Relaxed structures from a DFT study of interstitial As in HfZrO4 (Cmmm)

They can include metastable forms and reference structures, such as a clean host or a free molecule. Learned potentials proposed many of the starting structures, and made any amorphous part.

A periodic cell (AsHf12O48Zr12, charge -3), relaxed in r2SCAN:
73
Lattice="6.855 -6.8707 0 -6.855 -6.8707 0 0 0 -9.7154" pbc="T T T"
Hf -3.358 -10.28 -9.708
Hf -0.071 -6.857 -9.711
Hf 6.781 -6.894 -9.708
Hf -3.362 -3.446 -9.706
O -1.297 -10.251 -9.632
O 4.718 -6.921 -9.633
O -2.164 -6.797 -9.62
O -1.268 -3.506 -9.621
O 0.074 -12.413 -8.087
Zr 0.093 -10.296 -8.086
O -3.446 -8.955 -8.086
O 3.411 -9.003 -8.086
O 0.012 -8.171 -8.087
Zr 3.33 -6.878 -8.084
Zr -3.584 -6.84 -8.086
O 0.055 -5.535 -8.087
O -3.486 -4.768 -8.087
O 3.349 -4.761 -8.086
Zr 0.149 -3.464 -8.086
O 0.014 -1.348 -8.086
O -2.165 -6.799 -6.551
O -1.267 -3.507 -6.551
Hf -3.355 -10.279 -6.463
O -1.295 -10.253 -6.54
Hf -0.076 -6.857 -6.464
O 4.718 -6.921 -6.541
Hf 6.778 -6.895 -6.465
Hf -3.358 -3.446 -6.462
O 1.399 -10.222 -6.403
O 2.024 -6.954 -6.402
O -4.819 -6.909 -6.401
O 1.387 -3.39 -6.403
O -0.189 -12.359 -5.042
O 3.873 -9.057 -4.962
O -0.442 -8.113 -4.957
O 3.607 -4.817 -5.041
Zr -3.383 -7.009 -4.851
O -0.002 -5.491 -4.882
O -3.429 -4.81 -4.88
Zr -0.047 -3.294 -4.853
Zr 0.003 -10.22 -4.803
O -3.432 -9.069 -4.799
Zr 3.42 -6.957 -4.804
O 0.001 -1.233 -4.8
Hf 0.104 -13.306 -3.228
O 1.097 -11.278 -3.228
O -1.413 -10.376 -3.23
As 1.713 -8.593 -3.228
O -4.742 -6.92 -3.227
O 4.832 -6.795 -3.228
O -2.086 -6.745 -3.232
Hf -0.009 -6.694 -3.23
O 2.316 -5.905 -3.227
Hf 3.319 -3.867 -3.228
Hf -3.412 -3.61 -3.226
O -1.343 -3.554 -3.231
O 1.312 -3.382 -3.228
Zr -0.002 -10.219 -1.656
O -3.431 -9.071 -1.659
Zr 3.423 -6.959 -1.652
O -0.001 -1.232 -1.659
Zr -3.372 -7.01 -1.606
O -0.004 -5.49 -1.577
O -3.427 -4.812 -1.575
Zr -0.054 -3.293 -1.605
O 3.873 -9.063 -1.499
O -0.451 -8.111 -1.501
O -0.19 -12.358 -1.414
O 3.61 -4.817 -1.417
O 1.397 -10.221 -0.057
O 2.025 -6.954 -0.056
O -4.816 -6.913 -0.059
O 1.384 -3.392 -0.058

A periodic cell (AsHf12O48Zr12, charge -1), relaxed in r2SCAN:
73
Lattice="6.855 -6.8707 0 -6.855 -6.8707 0 0 0 -9.7154" pbc="T T T"
Hf 3.381 -10.147 -9.665
Hf -6.812 -6.903 -9.694
Hf 0.078 -6.821 -9.702
O -1.372 -3.434 -9.693
O 1.329 -3.42 -9.705
Hf 3.379 -3.43 -9.67
O -1.376 -10.29 -9.644
O 1.343 -9.932 -9.638
O -4.693 -7.28 -9.567
O 4.797 -7.092 -9.54
O -3.493 -4.764 -8.171
O 0.062 -12.396 -8.118
Zr 0.04 -10.272 -8.087
O -0.036 -8.138 -8.068
Zr -3.38 -6.896 -8.095
Zr 3.395 -6.886 -8.077
O 0.042 -5.515 -8.102
O 3.419 -4.782 -8.114
Zr 0.001 -3.403 -8.076
O -3.34 -9.03 -8.033
O 3.437 -9.006 -7.989
O 0.005 -1.327 -8.022
Hf 0.017 -13.688 -6.471
Hf -3.38 -10.351 -6.468
O -1.315 -10.331 -6.469
O 1.36 -10.312 -6.466
O 2.06 -6.882 -6.467
O -4.737 -6.834 -6.467
O -2.054 -6.811 -6.466
Hf -0.006 -6.835 -6.467
O 4.783 -6.79 -6.47
Hf -3.426 -3.554 -6.466
O -1.352 -3.525 -6.468
O 1.362 -3.451 -6.467
O 3.442 -9.005 -4.95
O -3.336 -9.029 -4.907
O -0.041 -8.139 -4.868
Zr 3.397 -6.883 -4.86
Zr 0.002 -3.405 -4.86
O 0.004 -1.328 -4.92
O 0.057 -12.398 -4.82
Zr 0.038 -10.277 -4.843
Zr -3.379 -6.895 -4.832
O 0.042 -5.516 -4.832
O -3.493 -4.763 -4.764
O 3.422 -4.78 -4.819
O -4.692 -7.293 -3.367
O 4.797 -7.095 -3.395
O -1.377 -10.282 -3.287
Hf 3.382 -10.145 -3.27
O 1.344 -9.926 -3.304
Hf 3.38 -3.422 -3.266
Hf -6.813 -6.91 -3.244
O 2.156 -6.854 -3.18
O -2.056 -6.83 -3.183
Hf 0.08 -6.826 -3.236
O -1.372 -3.429 -3.242
O 1.33 -3.417 -3.231
O -0.85 -12.678 -1.61
As 1.231 -12.124 -1.618
Zr -0.234 -10.111 -1.607
O -3.311 -9.035 -1.606
O 3.54 -8.937 -1.609
O -0.026 -8.109 -1.609
Zr -3.465 -6.993 -1.608
Zr 3.776 -6.776 -1.608
O 0.035 -5.515 -1.611
O -3.639 -4.733 -1.615
O 3.417 -4.738 -1.612
Zr -0.061 -3.432 -1.611
O 0.052 -1.369 -1.608
O 2.155 -6.85 -0.043
O -2.057 -6.83 -0.037

A periodic cell (AsHf12O48Zr12, charge +1), relaxed in r2SCAN:
73
Lattice="6.855 -6.8707 0 -6.855 -6.8707 0 0 0 -9.7154" pbc="T T T"
Hf 0.099 -13.622 -9.71
O -1.408 -10.304 -9.652
O -2.003 -6.887 -9.66
Hf 0.111 -6.768 -9.696
Hf -3.491 -3.529 -9.703
O -1.378 -3.493 -9.708
Hf 3.352 -3.497 -9.682
O 0.16 -12.327 -8.098
Zr 0.047 -10.207 -8.098
O -3.453 -9.021 -8.096
O 3.411 -9.036 -8.101
O 0.081 -8.112 -8.098
Zr -3.426 -6.932 -8.097
Zr 3.519 -6.941 -8.092
O 0.061 -5.459 -8.099
O -3.497 -4.833 -8.101
O 3.338 -4.79 -8.099
Zr -0.073 -3.34 -8.098
O 0.002 -1.209 -8.097
Hf 0.1 -13.619 -6.484
O -1.408 -10.304 -6.543
O -4.706 -6.967 -6.455
O -2.003 -6.887 -6.535
Hf 0.112 -6.766 -6.5
O 2.151 -6.811 -6.473
O 4.878 -6.69 -6.479
Hf -3.489 -3.532 -6.494
O -1.377 -3.491 -6.486
Hf 3.353 -3.502 -6.513
O 1.289 -3.347 -6.477
O 1.281 -10.246 -6.425
O 3.538 -8.88 -5.258
Zr -0.214 -10.158 -4.897
O -0.038 -8.099 -4.883
Zr -3.226 -7.049 -4.929
O -3.556 -4.925 -4.935
O 3.359 -4.767 -4.893
Zr -0.037 -3.371 -4.894
O -0.029 -1.22 -4.893
O -3.435 -9.055 -4.849
Zr 3.527 -6.882 -4.833
O -0.02 -5.464 -4.847
O 0.344 -12.264 -4.716
O -1.475 -10.291 -3.241
O 1.089 -10.01 -3.24
As 3.753 -9.282 -3.24
O -2.023 -6.868 -3.24
O -4.667 -6.802 -3.24
Hf 0.075 -6.787 -3.241
O 2.102 -6.734 -3.239
O 4.912 -6.447 -3.237
Hf -4.588 -4.697 -3.24
Hf 3.321 -3.56 -3.24
O 1.269 -3.394 -3.239
O -1.364 -3.092 -3.241
Hf -0.008 -0.029 -3.239
O 0.346 -12.263 -1.764
Zr -0.217 -10.158 -1.586
O -3.43 -9.054 -1.632
O -0.04 -8.099 -1.599
Zr -3.227 -7.047 -1.551
Zr 3.526 -6.877 -1.64
O -0.019 -5.464 -1.634
O 3.357 -4.765 -1.584
Zr -0.041 -3.372 -1.586
O -0.028 -1.22 -1.587
O -3.554 -4.923 -1.548
O 3.552 -8.885 -1.241
O 1.281 -10.241 -0.057
O -4.705 -6.969 -0.025
O 2.152 -6.817 -0.006
O 4.876 -6.693 0.001
O 1.289 -3.343 -0.004

A periodic cell (AsHf12O48Zr12, charge +3), relaxed in r2SCAN:
73
Lattice="6.855 -6.8707 0 -6.855 -6.8707 0 0 0 -9.7154" pbc="T T T"
O -4.837 -7.087 -9.665
O -1.442 -3.731 -9.552
O 0.023 -12.451 -8.123
Zr -0.035 -10.364 -8.122
O -3.717 -9.024 -8.122
O 3.44 -8.871 -8.122
O -0.05 -8.228 -8.123
As -3.945 -7.286 -8.123
Zr 3.439 -6.789 -8.123
O 0.066 -5.612 -8.124
Zr -2.005 -5.517 -8.126
O 3.342 -4.707 -8.124
O -3.726 -4.536 -8.123
Zr 0.212 -3.337 -8.122
O -0.085 -1.348 -8.123
O -1.441 -3.729 -6.692
O -4.837 -7.085 -6.582
O -1.403 -10.345 -6.522
O 1.264 -10.18 -6.472
Hf 3.292 -10.109 -6.47
O 2.137 -6.918 -6.48
Hf 6.767 -6.885 -6.48
O 4.754 -6.799 -6.501
Hf 0.142 -7.065 -6.42
O -1.933 -6.678 -6.418
O 1.305 -3.455 -6.426
Hf 3.404 -3.49 -6.43
O -3.545 -4.731 -4.957
O 0.05 -12.482 -4.883
Zr -0.083 -10.381 -4.856
O -3.416 -8.945 -4.916
Zr -3.392 -6.822 -4.889
O 0.09 -5.607 -4.896
Zr -0.112 -3.536 -4.882
O -0.11 -1.394 -4.912
O 3.479 -8.953 -4.821
O -0.033 -8.259 -4.822
Zr 3.458 -6.835 -4.839
O 3.371 -4.732 -4.843
Hf 3.343 -10.363 -3.265
O -1.426 -10.347 -3.266
O 1.283 -10.345 -3.266
O -4.742 -6.906 -3.266
Hf 0.021 -6.866 -3.266
O 2.098 -6.893 -3.265
O -2.098 -6.796 -3.265
O 4.81 -6.814 -3.266
O -1.427 -3.602 -3.265
O 1.24 -3.419 -3.265
Hf 3.333 -3.344 -3.266
Hf 0.03 -0.113 -3.266
Zr -0.084 -10.383 -1.676
O 3.48 -8.953 -1.71
O -0.031 -8.26 -1.712
Zr 3.46 -6.835 -1.692
O 3.372 -4.732 -1.688
O 0.05 -12.483 -1.647
O -3.416 -8.946 -1.616
Zr -3.394 -6.821 -1.643
O 0.091 -5.608 -1.634
O -3.546 -4.73 -1.572
Zr -0.111 -3.536 -1.649
O -0.111 -1.395 -1.619
O 1.263 -10.179 -0.059
Hf 3.291 -10.107 -0.06
Hf 0.143 -7.069 -0.112
O 2.138 -6.922 -0.051
Hf 6.768 -6.886 -0.05
O -1.932 -6.684 -0.115
O 1.304 -3.453 -0.104
Hf 3.404 -3.489 -0.102
O -1.402 -10.344 -0.008
O 4.754 -6.799 -0.029

A periodic cell (AsHf12O48Zr12, charge +5), relaxed in r2SCAN:
73
Lattice="6.855 -6.8707 0 -6.855 -6.8707 0 0 0 -9.7154" pbc="T T T"
O -1.338 -10.321 -9.677
O 1.328 -10.215 -9.7
O 2.102 -6.916 -9.697
O 4.77 -6.816 -9.676
Hf -0.106 -13.546 -9.624
Hf 3.359 -10.236 -9.634
Hf 0.07 -6.895 -9.636
O -2.039 -6.835 -9.592
Hf 3.536 -3.591 -9.622
O -1.385 -3.424 -9.592
O 0.09 -12.349 -8.055
O -3.432 -9.026 -8.105
O 0.103 -5.446 -8.127
O -3.528 -4.816 -8.129
O 3.342 -4.785 -8.052
O 0.01 -1.237 -8.105
Zr 0.019 -10.204 -8.034
O 3.437 -9.014 -8.012
O -0.005 -8.119 -8.013
Zr -3.442 -6.943 -8.039
Zr 3.41 -6.929 -8.033
Zr 0.019 -3.32 -8.042
Hf 0.003 -13.705 -6.45
O -1.351 -10.298 -6.451
O -2.125 -6.837 -6.451
O 4.784 -6.835 -6.454
Hf -3.446 -3.553 -6.451
O -1.299 -3.426 -6.453
O 1.347 -3.333 -6.452
Hf -3.424 -10.297 -6.448
O 1.357 -10.273 -6.448
O -4.77 -6.925 -6.45
O 2.073 -6.862 -6.448
Hf 0.023 -6.711 -6.45
Zr 0.015 -10.206 -4.865
O 3.438 -9.013 -4.891
O -0.008 -8.119 -4.888
Zr -3.437 -6.941 -4.864
Zr 3.422 -6.927 -4.867
Zr 0.012 -3.322 -4.869
O 0.083 -12.348 -4.843
O -3.435 -9.024 -4.795
O 0.103 -5.446 -4.773
O -3.526 -4.815 -4.773
O 3.344 -4.784 -4.844
O 0.012 -1.239 -4.796
Hf -0.102 -13.548 -3.277
Hf 3.358 -10.234 -3.267
Hf 0.075 -6.896 -3.265
O -2.035 -6.835 -3.311
Hf 3.533 -3.586 -3.277
O -1.386 -3.422 -3.312
O -1.342 -10.311 -3.221
O 1.328 -10.218 -3.203
O 2.106 -6.918 -3.205
O 4.772 -6.823 -3.221
O -4.803 -7.216 -2.882
O 1.381 -3.043 -2.882
O 0.014 -12.368 -1.593
Zr 0.011 -10.238 -1.594
O 3.514 -8.981 -1.593
O -3.397 -8.949 -1.588
As -5.143 -8.568 -1.584
O -0.085 -8.152 -1.593
Zr 3.416 -6.896 -1.591
Zr -3.013 -6.637 -1.597
O -0.089 -5.565 -1.593
O 3.416 -4.767 -1.594
O -3.323 -4.692 -1.593
Zr -0.41 -3.621 -1.595
O -0.032 -1.314 -1.588
O -4.799 -7.222 -0.296
O 1.381 -3.046 -0.29

A periodic cell (AsHf12O48Zr12, charge -2, atomic moments summing to 0.8 μB), relaxed in r2SCAN:
73
Lattice="6.855 -6.8707 0 -6.855 -6.8707 0 0 0 -9.7154" pbc="T T T"
Hf -3.472 -10.259 -9.688
O -1.365 -10.285 -9.652
Hf 3.414 -10.166 -9.692
Hf 0.067 -6.85 -9.703
O 1.36 -9.951 -9.636
O -4.716 -7.281 -9.562
O -1.339 -3.369 -9.649
O 4.773 -7.12 -9.513
O -3.482 -4.764 -8.167
O 0.041 -12.396 -8.125
Zr 0.054 -10.279 -8.095
O -0.03 -8.146 -8.058
Zr -3.414 -6.898 -8.1
Zr 3.366 -6.892 -8.082
O 0.034 -5.518 -8.11
O 3.424 -4.776 -8.133
Zr 0.031 -3.395 -8.075
O -3.344 -9.031 -8.018
O 3.433 -9.005 -7.98
O 0.011 -1.324 -8.01
Hf -0.011 -13.687 -6.471
O -1.306 -10.34 -6.47
O 1.366 -10.33 -6.466
O 2.039 -6.872 -6.467
O -4.762 -6.822 -6.467
O -2.071 -6.82 -6.469
Hf -0.035 -6.822 -6.468
O 4.761 -6.778 -6.468
Hf -3.409 -3.539 -6.465
O -1.335 -3.526 -6.469
O 1.385 -3.462 -6.466
Hf 3.49 -3.505 -6.469
O -3.337 -9.033 -4.92
O 3.436 -9.007 -4.947
O -0.037 -8.146 -4.88
Zr 3.366 -6.892 -4.854
Zr 0.025 -3.398 -4.86
O 0.007 -1.326 -4.932
O 0.038 -12.397 -4.815
Zr 0.048 -10.281 -4.842
Zr -3.416 -6.902 -4.834
O 0.035 -5.519 -4.827
O -3.485 -4.768 -4.764
O 3.425 -4.776 -4.802
O -4.716 -7.299 -3.376
O 4.772 -7.118 -3.421
O -1.369 -10.283 -3.281
O 1.353 -9.941 -3.302
O -1.343 -3.372 -3.284
Hf -3.474 -10.256 -3.247
Hf 3.407 -10.173 -3.24
Hf 0.068 -6.853 -3.233
O -2.059 -6.843 -3.217
O 2.133 -6.837 -3.184
O 1.328 -3.418 -3.219
Hf -0.005 -0.04 -3.224
As 1.295 -12.215 -1.625
Zr -0.189 -10.186 -1.611
O -3.32 -8.994 -1.608
O 3.517 -8.901 -1.611
O -0.03 -8.144 -1.609
Zr -3.436 -6.894 -1.611
Zr 3.786 -6.75 -1.609
O 5.825 -5.845 -1.61
O 0.001 -5.532 -1.611
O 3.377 -4.708 -1.611
O -3.199 -4.639 -1.601
Zr -0.091 -3.446 -1.61
O 0.006 -1.387 -1.61
O -2.058 -6.848 -0.002
O 2.134 -6.836 -0.037
O 1.331 -3.419 -0.002
Hf -0.002 -0.032 -0.002

A periodic cell (AsHf12O48Zr12, atomic moments summing to 0.7 μB), relaxed in r2SCAN:
73
Lattice="6.855 -6.8707 0 -6.855 -6.8707 0 0 0 -9.7154" pbc="T T T"
O -1.358 -10.275 -9.677
Hf 3.448 -10.163 -9.656
Hf 0.012 -6.834 -9.696
O -1.336 -3.391 -9.695
O 1.345 -3.419 -9.702
Hf 3.407 -3.433 -9.674
Hf -0.001 -0.098 -9.673
O 1.369 -10.024 -9.619
O 4.763 -7.007 -9.645
O -4.743 -7.268 -9.548
O 0.053 -12.409 -8.155
O -3.465 -4.764 -8.161
Zr 0.021 -10.27 -8.095
O -0.043 -8.151 -8.07
Zr -3.404 -6.901 -8.08
Zr 3.419 -6.874 -8.073
O 0.01 -5.521 -8.101
O 3.418 -4.779 -8.11
Zr 0.014 -3.421 -8.071
O -3.339 -9.029 -8.037
O 3.476 -8.988 -7.999
O -0.06 -1.323 -8.016
Hf 0.009 -13.665 -6.474
O -1.322 -10.351 -6.471
Hf -3.389 -10.341 -6.465
O 1.36 -10.32 -6.474
O 2.063 -6.877 -6.471
O -4.765 -6.843 -6.463
O -2.071 -6.831 -6.461
Hf -0.013 -6.843 -6.469
O 4.775 -6.772 -6.467
Hf -3.419 -3.535 -6.468
O -1.343 -3.528 -6.469
O 1.364 -3.436 -6.467
Zr 0.029 -10.271 -4.856
O -3.368 -9.023 -4.883
O 3.479 -8.99 -4.937
O -0.052 -8.148 -4.873
Zr 3.403 -6.88 -4.864
Zr 0.007 -3.425 -4.865
O -0.059 -1.323 -4.922
O 0.045 -12.408 -4.788
Zr -3.402 -6.9 -4.835
O 0.011 -5.523 -4.835
O -3.47 -4.762 -4.776
O 3.421 -4.784 -4.827
O -4.764 -7.187 -3.361
O -1.361 -10.28 -3.274
Hf 3.433 -10.167 -3.276
O 1.359 -9.986 -3.334
O 4.753 -7.002 -3.292
Hf 3.406 -3.45 -3.257
Hf -0.031 -0.097 -3.278
O -2.087 -6.865 -3.194
O 2.091 -6.869 -3.212
Hf 0.007 -6.842 -3.243
O -1.342 -3.389 -3.241
O 1.343 -3.423 -3.235
O -0.518 -12.519 -1.611
As 1.464 -12.059 -1.591
Zr -0.152 -10.145 -1.625
O -3.361 -9.037 -1.617
O 3.464 -8.949 -1.61
O -0.033 -8.125 -1.608
Zr -3.458 -7.004 -1.593
Zr 3.5 -6.832 -1.607
O 0.01 -5.523 -1.612
O 3.438 -4.757 -1.605
O -3.385 -4.71 -1.61
Zr -0.017 -3.448 -1.613
O 0.034 -1.35 -1.617
O -2.083 -6.857 -0.015
O 2.095 -6.87 -0.007

A periodic cell (AsHf12O48Zr12, charge +2, atomic moments summing to 0.7 μB), relaxed in r2SCAN:
73
Lattice="6.855 -6.8707 0 -6.855 -6.8707 0 0 0 -9.7154" pbc="T T T"
O -1.389 -10.338 -9.713
O -1.448 -3.739 -9.566
O 0.055 -12.471 -8.126
Zr -0.011 -10.376 -8.122
O -3.676 -8.977 -8.125
O 3.448 -8.861 -8.121
O 0.005 -8.247 -8.121
As -4.246 -7.252 -8.136
Zr 3.464 -6.77 -8.121
Zr -2.09 -5.615 -8.128
O 0.019 -5.629 -8.124
O 3.358 -4.69 -8.125
O -3.731 -4.518 -8.124
Zr 0.165 -3.377 -8.122
O -0.126 -1.376 -8.123
O -1.447 -3.737 -6.679
O -1.39 -10.338 -6.536
O 1.277 -10.211 -6.461
Hf 3.31 -10.106 -6.465
O 2.143 -6.9 -6.489
Hf 6.798 -6.906 -6.468
O 4.763 -6.799 -6.5
Hf 3.409 -3.432 -6.451
Hf 0.149 -7.063 -6.426
O -1.924 -6.728 -6.443
O 1.3 -3.433 -6.438
O -4.874 -7.057 -6.24
O -0.027 -12.479 -4.869
Zr -0.087 -10.392 -4.859
O -3.363 -8.959 -4.888
Zr -3.369 -6.822 -4.89
O 0.091 -5.609 -4.902
O -3.494 -4.709 -4.946
O 3.374 -4.721 -4.873
Zr -0.11 -3.536 -4.881
O -0.169 -1.412 -4.891
O 3.465 -8.937 -4.822
O -0.008 -8.264 -4.826
Zr 3.477 -6.815 -4.844
O -1.416 -10.355 -3.263
O 1.287 -10.364 -3.268
Hf 3.35 -10.354 -3.265
O -4.74 -6.888 -3.263
Hf 0.03 -6.873 -3.266
O 2.11 -6.867 -3.268
O -2.047 -6.805 -3.261
O 4.804 -6.804 -3.261
O -1.419 -3.599 -3.263
O 1.249 -3.422 -3.266
Hf 3.348 -3.361 -3.267
Hf 0.044 -0.11 -3.269
O -0.012 -12.481 -1.658
Zr -0.082 -10.392 -1.673
O 3.465 -8.937 -1.709
O -0.001 -8.265 -1.707
Zr 3.467 -6.814 -1.687
O 3.371 -4.721 -1.659
Zr -0.104 -3.537 -1.652
O -3.365 -8.959 -1.645
Zr -3.37 -6.82 -1.65
O 0.097 -5.611 -1.628
O -3.503 -4.711 -1.58
O -0.165 -1.411 -1.641
O -4.866 -7.083 -0.264
O 1.277 -10.205 -0.068
Hf 3.311 -10.101 -0.063
Hf 0.15 -7.069 -0.104
Hf 6.789 -6.909 -0.067
O -1.922 -6.733 -0.095
O 1.301 -3.433 -0.092
Hf 3.409 -3.431 -0.083
O 2.143 -6.905 -0.038
O 4.761 -6.8 -0.033

A periodic cell (AsHf12O48Zr12, charge +4, atomic moments summing to 0.9 μB), relaxed in r2SCAN:
73
Lattice="6.855 -6.8707 0 -6.855 -6.8707 0 0 0 -9.7154" pbc="T T T"
O -1.34 -10.327 -9.661
O 1.33 -10.233 -9.706
O 2.097 -6.843 -9.712
O 4.757 -6.809 -9.662
Hf -0.124 -13.547 -9.624
Hf 3.376 -10.232 -9.647
Hf 0.076 -6.913 -9.616
Hf 3.491 -3.571 -9.62
O -1.376 -3.397 -9.634
O -2.012 -6.883 -9.516
O -3.461 -9.005 -8.107
O 0.062 -5.484 -8.104
O -3.51 -4.796 -8.122
Zr 0.033 -3.359 -8.064
O 0.028 -1.25 -8.126
O 0.068 -12.368 -8.035
Zr 0.027 -10.234 -8.037
O 3.418 -8.992 -8.029
O 0.026 -8.143 -8.018
Zr -3.475 -6.919 -8.045
Zr 3.392 -6.906 -8.027
O 3.397 -4.776 -8.035
O -1.345 -10.267 -6.451
O -4.792 -6.919 -6.45
O -2.143 -6.855 -6.45
Hf 6.84 -6.883 -6.451
O 2.057 -6.841 -6.45
Hf -3.418 -3.521 -6.45
O -1.317 -3.426 -6.45
Hf -3.419 -10.273 -6.45
O 1.365 -10.289 -6.45
O 4.769 -6.867 -6.45
Hf -0.021 -6.741 -6.45
O 1.351 -3.352 -6.45
O 0.066 -12.368 -4.866
Zr 0.026 -10.235 -4.863
O 3.417 -8.992 -4.872
O 0.026 -8.143 -4.883
Zr -3.475 -6.919 -4.855
Zr 3.392 -6.907 -4.872
O 3.395 -4.776 -4.865
O -3.46 -9.005 -4.792
O 0.063 -5.485 -4.796
O -3.509 -4.796 -4.778
Zr 0.033 -3.36 -4.835
O 0.028 -1.25 -4.775
O -2.012 -6.882 -3.385
Hf -0.124 -13.547 -3.276
Hf 3.375 -10.232 -3.253
Hf 0.075 -6.913 -3.285
Hf 3.49 -3.572 -3.28
O -1.377 -3.396 -3.265
O -1.341 -10.328 -3.238
O 1.329 -10.233 -3.195
O 2.097 -6.844 -3.187
O 4.756 -6.809 -3.238
O 1.349 -3.328 -3.064
O -4.752 -7.088 -2.917
O -0.007 -12.365 -1.592
Zr -0.02 -10.245 -1.593
O 3.459 -8.954 -1.592
O -3.262 -8.894 -1.593
As -5.048 -8.369 -1.593
O -0.068 -8.153 -1.592
Zr 3.436 -6.875 -1.592
Zr -2.8 -6.579 -1.592
O -0.401 -5.627 -1.592
O -3.358 -4.697 -1.593
O 3.448 -4.749 -1.592
Zr -0.259 -3.608 -1.593
O -0.075 -1.262 -1.592
O -4.751 -7.088 -0.27
O 1.349 -3.324 -0.121

A periodic cell (AsHf12O48Zr12, charge -5), relaxed in r2SCAN:
73
Lattice="6.855 -6.8707 0 -6.855 -6.8707 0 0 0 -9.7154" pbc="T T T"
O -1.313 -10.246 -9.651
O 4.758 -6.94 -9.65
Hf -3.377 -3.472 -9.714
O -2.145 -6.808 -9.623
O -1.263 -3.502 -9.626
O 0.073 -12.412 -8.098
Zr 0.061 -10.287 -8.093
O -3.462 -8.976 -8.099
O 3.46 -9.022 -8.096
O -0.014 -8.164 -8.099
Zr -3.563 -6.872 -8.098
Zr 3.383 -6.899 -8.096
O 0.052 -5.516 -8.1
O -3.462 -4.798 -8.093
O 3.374 -4.775 -8.096
Zr 0.152 -3.443 -8.097
O 0.053 -1.339 -8.097
O -2.148 -6.819 -6.564
O -1.263 -3.502 -6.566
Hf -3.338 -10.303 -6.466
O -1.312 -10.243 -6.539
O 1.415 -10.215 -6.468
O 2.03 -6.971 -6.464
O 4.757 -6.937 -6.54
Hf 6.782 -6.88 -6.465
Hf -0.035 -6.841 -6.484
Hf -3.377 -3.469 -6.475
O -4.797 -6.923 -6.413
O 1.386 -3.387 -6.413
O -0.11 -12.34 -5.054
O 3.56 -4.843 -5.056
O 3.867 -9.082 -4.99
O -0.413 -8.095 -4.99
Zr -3.36 -7.022 -4.861
O -0.006 -5.472 -4.903
O -3.404 -4.84 -4.896
Zr -0.057 -3.291 -4.86
O -3.423 -9.086 -4.805
O 0.014 -1.228 -4.807
Zr 0.061 -10.168 -4.739
Zr 3.391 -7.013 -4.743
Hf 0.125 -13.277 -3.239
O 1.211 -11.288 -3.236
O -1.443 -10.482 -3.241
As 1.727 -8.596 -3.233
O -4.715 -6.944 -3.235
O -2.062 -6.774 -3.247
Hf 0.044 -6.705 -3.248
O 4.888 -6.704 -3.24
O 2.236 -5.898 -3.243
Hf 3.323 -3.908 -3.24
Hf -3.454 -3.61 -3.237
O -1.349 -3.538 -3.241
O 1.305 -3.372 -3.239
Zr 0.05 -10.176 -1.731
O -3.42 -9.085 -1.671
Zr 3.392 -7.012 -1.735
O 0.01 -1.232 -1.671
Zr -3.336 -7.024 -1.618
O -0.011 -5.475 -1.584
O -3.399 -4.842 -1.58
Zr -0.062 -3.293 -1.619
O 3.871 -9.088 -1.484
O -0.44 -8.098 -1.491
O -0.119 -12.342 -1.424
O 3.56 -4.844 -1.425
O -4.792 -6.926 -0.07
O 1.385 -3.393 -0.068
Hf -3.341 -10.305 -0.014
O 1.412 -10.217 -0.013
O 2.032 -6.968 -0.009
Hf 6.787 -6.884 -0.015
Hf -0.029 -6.845 -0.006

A periodic cell (AsHf12O48Zr12, charge -5, atomic moments summing to 1.5 μB), relaxed in r2SCAN:
73
Lattice="6.855 -6.8707 0 -6.855 -6.8707 0 0 0 -9.7154" pbc="T T T"
O -1.319 -10.245 -9.635
O 4.763 -6.939 -9.639
O -2.14 -6.813 -9.617
O -1.268 -3.501 -9.621
O 0.084 -12.415 -8.096
Zr 0.075 -10.294 -8.097
O -3.467 -8.969 -8.097
O 3.457 -9.016 -8.096
O -0.011 -8.169 -8.098
Zr -3.568 -6.861 -8.097
Zr 3.37 -6.892 -8.097
O 0.057 -5.527 -8.098
O -3.466 -4.788 -8.095
O 3.362 -4.77 -8.097
Zr 0.158 -3.453 -8.098
O 0.058 -1.346 -8.098
O -1.317 -10.245 -6.553
O 4.763 -6.94 -6.556
O -2.142 -6.817 -6.571
O -1.269 -3.499 -6.574
Hf -3.346 -10.296 -6.469
O 1.415 -10.208 -6.454
O 2.031 -6.976 -6.453
Hf -0.032 -6.86 -6.477
Hf 6.791 -6.889 -6.468
Hf -3.38 -3.454 -6.472
O -4.791 -6.926 -6.407
O 1.38 -3.389 -6.407
O -0.112 -12.351 -5.058
O 3.559 -4.836 -5.061
O 3.877 -9.09 -4.962
O -0.423 -8.092 -4.962
Zr -3.34 -7.021 -4.862
O -0.004 -5.472 -4.911
O -3.407 -4.841 -4.91
Zr -0.075 -3.292 -4.864
O -3.426 -9.082 -4.804
O 0.015 -1.233 -4.804
Zr 0.016 -10.193 -4.748
Zr 3.43 -6.991 -4.75
Hf 0.145 -13.283 -3.238
O 1.209 -11.297 -3.239
O -1.476 -10.496 -3.247
As 1.722 -8.591 -3.232
O -4.695 -6.95 -3.236
O -2.054 -6.75 -3.244
Hf 0.055 -6.671 -3.243
O 4.922 -6.689 -3.237
O 2.236 -5.888 -3.242
Hf 3.301 -3.901 -3.241
Hf -3.464 -3.644 -3.237
O -1.356 -3.564 -3.239
O 1.286 -3.365 -3.24
Zr 0.012 -10.193 -1.728
O -3.423 -9.082 -1.674
Zr 3.432 -6.992 -1.73
O 0.015 -1.232 -1.673
Zr -3.327 -7.023 -1.615
O -0.005 -5.474 -1.57
O -3.404 -4.843 -1.568
Zr -0.075 -3.293 -1.617
O 3.874 -9.094 -1.516
O -0.44 -8.093 -1.517
O -0.114 -12.349 -1.419
O 3.558 -4.834 -1.422
O -4.788 -6.926 -0.074
O 1.38 -3.39 -0.073
Hf -3.347 -10.297 -0.011
O 1.415 -10.21 -0.023
O 2.031 -6.976 -0.022
Hf -0.028 -6.86 -0.006
Hf 6.793 -6.889 -0.01
Hf -3.379 -3.456 -0.002
